Relaxed structures: In4GaAlP6

In In4GaAlP6, one In atom in 16 (site 1 of 4) was replaced by Mg or Pb. All runs used one cell of 48 atoms, in which the atoms and the lattice relaxed.

In4GaAlP6 (P1), relaxed in PBEsol:
48
Lattice="2.0256 6.0728 8.6238 -6.0731 -2.0255 8.6238 8.0965 -8.096 0.0006" pbc="T T T"
Ga 4.048 -4.048 -0.001
Al 0.001 0.001 0.002
In 6.073 -6.073 2.802
In 2.024 -2.024 2.804
P 2.024 -4.049 4.314
P 6.072 -4.048 4.31
P -2.025 -0.001 4.31
P 2.024 0 4.314
In 4.05 -8.097 5.821
In -0.004 -4.049 5.822
In 4.051 -4.048 5.821
In 8.094 -4.048 5.822
In -0.003 0 5.822
In 4.051 0 5.821
P -0.002 -6.073 7.345
P 4.051 -6.072 7.344
P -4.046 -2.025 7.344
P -0.002 -2.025 7.345
P 4.051 -2.024 7.344
P 8.096 -2.023 7.345
P -0.001 2.024 7.345
P 4.052 2.025 7.344
Al 2.025 -6.072 8.626
Ga -2.024 -2.025 8.623
Al 2.025 -2.024 8.626
Ga 6.073 -2.024 8.623
Ga -2.024 2.024 8.622
Al 2.026 2.025 8.626
P 2.025 -8.097 9.901
P -2.025 -4.049 9.907
P 2.025 -4.048 9.9
P 6.073 -4.048 9.907
P -2.024 0 9.906
P 2.026 0.001 9.9
P 6.073 0.001 9.907
P 2.026 4.049 9.9
In 0.001 -4.05 11.425
In 4.048 -4.049 11.428
In -4.049 -0.001 11.428
In 0.001 -0.001 11.425
In 4.049 0 11.428
In 0.002 4.048 11.425
P 0 -2.025 12.934
P 4.049 -2.025 12.938
P -4.048 2.023 12.938
P 0 2.023 12.934
In 2.021 -2.025 14.446
In -2.021 2.023 14.445

Mg substituting for In (site 1 of 4) in In4GaAlP6 (P1), 1 in 16, relaxed in PBEsol:
48
Lattice="2.0209 6.0593 8.645 -6.0598 -2.0201 8.6446 8.0758 -8.0745 -0.0015" pbc="T T T"
Al 0.001 -0.007 0.005
In 6.026 -6.055 2.784
In 2.02 -2.05 2.838
P 6.05 -8.07 4.316
P 2.021 -4.074 4.32
P 6.048 -4.041 4.314
P 2.018 -0.001 4.326
In 4.018 -8.084 5.826
In 0.017 -4.03 5.819
In 4.019 -4.022 5.826
In 8.068 -4.033 5.823
In -0.01 0 5.839
In 4.047 0.001 5.836
P 0 -6.051 7.349
P 4.043 -6.054 7.354
P -4.032 -2.025 7.366
P -0.013 -2.023 7.36
P 4.047 -2.015 7.368
P 8.076 -2.025 7.361
P -0.009 2.027 7.355
P 4.046 2.023 7.362
Al 2.019 -6.05 8.643
Ga 6.052 -6.049 8.645
Ga 6.074 1.997 8.648
Ga -2.02 -2.024 8.652
Al 2.012 -1.993 8.65
Ga 6.066 -1.991 8.655
Al 2.014 2.001 8.652
P 2.014 -8.075 9.924
P -2.027 -4.048 9.935
P 2.025 -4.029 9.925
P 6.05 -4.028 9.935
P -2.02 0.001 9.936
P 2.044 0.003 9.921
P 6.021 0.005 9.938
P 2.029 4.033 9.93
In 0.031 -0.001 11.432
In 0.001 -4.035 11.45
In 4.035 -4.004 11.479
In -4.044 -0.002 11.457
Mg 4.025 0.003 11.454
In 0.001 4.039 11.452
P 0.007 -2.014 12.966
P 4.039 -1.982 12.966
P -4.039 2.02 12.965
P 0.004 2.014 12.96
In 2.041 -2.026 14.478
In -2.012 2.016 14.474

Pb substituting for In (site 1 of 4) in In4GaAlP6 (P1), 1 in 16, relaxed in PBEsol:
48
Lattice="2.0323 6.0931 8.6586 -6.0875 -2.0353 8.6593 8.1153 -8.1238 0.003" pbc="T T T"
Al 0.002 -0.002 0.002
In 6.114 -6.091 2.825
In 2.033 -1.997 2.803
P 6.086 -4.058 4.327
P -2.03 -0.005 4.325
P 2.029 0.014 4.334
P 2.035 -3.941 4.41
In 8.114 -4.061 5.838
In -0.003 -0.004 5.844
In 4.061 -0.003 5.843
In 4.081 -8.147 5.874
In -0.026 -4.048 5.858
In 4.086 -4.046 5.875
P 0.009 -6.091 7.359
P 4.062 -6.096 7.373
P -4.049 -2.052 7.391
P 8.119 -2.051 7.383
P -0.022 -2.028 7.375
P 4.073 -2.017 7.392
P -0.015 2.035 7.357
P 4.065 2.028 7.371
Ga -2.016 -6.079 8.639
Al 2.017 -2.048 8.635
Al 2.016 2.046 8.632
Al 2.031 -6.097 8.659
Ga -2.03 -2.032 8.673
Ga 6.103 -2.048 8.659
Ga -2.028 2.028 8.658
P 2.038 -8.127 9.937
P -2.022 -4.067 9.948
P 2.029 -4.066 9.937
P -2.042 0.002 9.944
P 1.932 -0.001 9.863
P 6.183 0.007 9.885
P 2.031 4.059 9.939
P 6.089 -4.071 9.953
In 0.003 -4.068 11.473
In 4.058 -4.101 11.469
In -4.058 0.001 11.474
In -0.027 -0.004 11.475
Pb 4.056 0.007 11.493
In 0.003 4.056 11.472
P 0.003 -2.037 12.985
P -4.054 2.015 12.994
P -0.002 2.026 12.981
P 4.059 -2.143 13.064
In 2.007 -2.055 14.533
In -2.024 2.027 14.505
